Relaxed structures: MgSc3Au2

One point defect at a time was put into MgSc3Au2: Mg vacancy; Au vacancy (next to 4 Mg and 5 Sc). The perfect cell has 24 atoms. Its lattice was held, and the atoms relaxed.

MgSc3Au2 (Pmc21), relaxed in r2SCAN (VASP):
{"group": "Pmc2_1", "cell": {"a": 4.631, "b": 8.422, "c": 6.406}, "sites": [["Au", "2a", 0, 0.3489, 0.7767], ["Au", "2b", 0.5, 0.1415, 0.2603], ["Mg", "2b", 0.5, 0.4415, 0.0464], ["Sc", "2a", 0, 0.0576, 0.0011], ["Sc", "2a", 0, 0.3274, 0.3531], ["Sc", "2b", 0.5, 0.1815, 0.6817]]}

MgSc3Au2 (Pmc21), relaxed in PBEsol (VASP):
{"group": "Pmc2_1", "cell": {"a": 4.593, "b": 8.376, "c": 6.322}, "sites": [["Au", "2a", 0, 0.3498, 0.778], ["Au", "2b", 0.5, 0.1411, 0.2593], ["Mg", "2b", 0.5, 0.4448, 0.0468], ["Sc", "2a", 0, 0.056, 0.0004], ["Sc", "2a", 0, 0.3258, 0.3512], ["Sc", "2b", 0.5, 0.1815, 0.6836]]}

A neutral Mg vacancy in MgSc3Au2 (Pmc21), 24-atom cell, relaxed in r2SCAN (VASP):
23
Lattice="-4.6312 0 -6.4057 4.6312 0 -6.4057 0 -8.422 0" pbc="T T T"
Sc -0.038 -2.812 -11.917
Au 0.1 -5.52 -11.311
Sc -0.071 -0.433 -9.646
Sc 0.094 -5.629 -8.541
Au -2.316 -7.215 -8.2
Au -0.033 -2.878 -8.239
Au 2.316 -7.293 -7.957
Sc 2.316 -1.521 -7.613
Sc -2.316 -1.542 -7.542
Mg -2.316 -4.758 -6.687
Sc -4.542 -7.971 -6.408
Sc -0.089 -7.971 -6.408
Sc 0.038 -2.812 -5.511
Au -0.1 -5.52 -4.905
Au -2.316 -1.219 -4.863
Au 2.316 -1.191 -4.9
Sc 2.316 -6.783 -4.575
Sc -2.316 -6.942 -4.27
Mg -2.316 -3.699 -3.525
Mg 2.316 -3.741 -3.455
Sc 0.071 -0.433 -3.24
Sc -0.094 -5.629 -2.135
Au 0.033 -2.878 -1.833

A neutral Mg vacancy in MgSc3Au2 (Pmc21), 24-atom cell, relaxed in PBEsol (VASP):
23
Lattice="-4.593 0 -6.3225 4.593 0 -6.3225 0 -8.3755 0" pbc="T T T"
Sc -0.032 -2.779 -11.75
Au 0.087 -5.476 -11.167
Sc -0.048 -0.413 -9.512
Sc 0.107 -5.605 -8.407
Au -2.296 -7.169 -8.107
Au -0.032 -2.868 -8.145
Au 2.296 -7.267 -7.837
Sc -2.296 -1.533 -7.48
Sc 2.296 -1.525 -7.499
Mg -2.296 -4.704 -6.606
Sc -4.487 -7.936 -6.323
Sc -0.106 -7.936 -6.323
Sc 0.032 -2.779 -5.427
Au -0.087 -5.476 -4.845
Au -2.296 -1.198 -4.808
Au 2.296 -1.184 -4.802
Sc 2.296 -6.767 -4.548
Sc -2.296 -6.881 -4.221
Mg -2.296 -3.693 -3.473
Mg 2.296 -3.781 -3.433
Sc 0.048 -0.413 -3.189
Sc -0.107 -5.605 -2.085
Au 0.032 -2.868 -1.823

A neutral Au vacancy (next to 4 Mg and 5 Sc) in MgSc3Au2 (Pmc21), 24-atom cell, relaxed in r2SCAN (VASP):
23
Lattice="-4.6312 0 -6.4057 4.6312 0 -6.4057 0 -8.422 0" pbc="T T T"
Sc 0 -8.006 -12.771
Sc 0 -2.941 -11.738
Sc 0 -0.498 -9.626
Sc 0 -5.676 -8.936
Au 0 -2.99 -8.257
Au -2.312 -7.214 -8.07
Au 2.312 -7.214 -8.07
Sc -2.314 -1.516 -7.533
Sc 2.314 -1.516 -7.533
Mg -2.183 -4.69 -6.791
Mg 2.183 -4.69 -6.791
Sc 0 -7.838 -6.441
Sc 0 -2.703 -5.505
Au 0 -5.442 -4.91
Au -2.328 -1.198 -4.852
Au 2.328 -1.198 -4.852
Sc -2.365 -6.889 -4.403
Sc 2.365 -6.889 -4.403
Mg -2.163 -3.669 -3.442
Mg 2.163 -3.669 -3.442
Sc 0 -0.488 -3.197
Sc 0 -5.691 -2.206
Au 0 -2.96 -1.631

A neutral Au vacancy (next to 4 Mg and 5 Sc) in MgSc3Au2 (Pmc21), 24-atom cell, relaxed in PBEsol (VASP):
23
Lattice="-4.593 0 -6.3225 4.593 0 -6.3225 0 -8.3755 0" pbc="T T T"
Sc 0 -7.977 -12.609
Sc 0 -2.897 -11.563
Sc 0 -0.474 -9.492
Sc 0 -5.655 -8.798
Au 0 -2.978 -8.175
Au -2.291 -7.18 -7.959
Au 2.291 -7.18 -7.959
Sc -2.293 -1.512 -7.454
Sc 2.293 -1.512 -7.454
Mg -2.185 -4.643 -6.689
Mg 2.185 -4.643 -6.689
Sc 0 -7.812 -6.347
Sc 0 -2.675 -5.436
Au 0 -5.404 -4.857
Au -2.31 -1.184 -4.787
Au 2.31 -1.184 -4.787
Sc -2.346 -6.851 -4.352
Sc 2.346 -6.851 -4.352
Mg -2.14 -3.675 -3.409
Mg 2.14 -3.675 -3.409
Sc 0 -0.474 -3.154
Sc 0 -5.671 -2.171
Au 0 -2.951 -1.608
